Relaxed structures: Al2Cu

The crystal structure of Al2Cu at 9 GPa was changed from I4/mmm to P4/mmm or I4/mcm. The composition was held, and the atoms and the lattice relaxed at 9 GPa within each structure's symmetry.

Al2Cu (P4/mmm), at 9 GPa, relaxed in PBEsol (VASP):
{"group": "P4/mmm", "cell": {"a": 3.981, "c": 2.781}, "sites": [["Al", "2e", 0, 0.5, 0.5], ["Cu", "1a", 0, 0, 0]]}
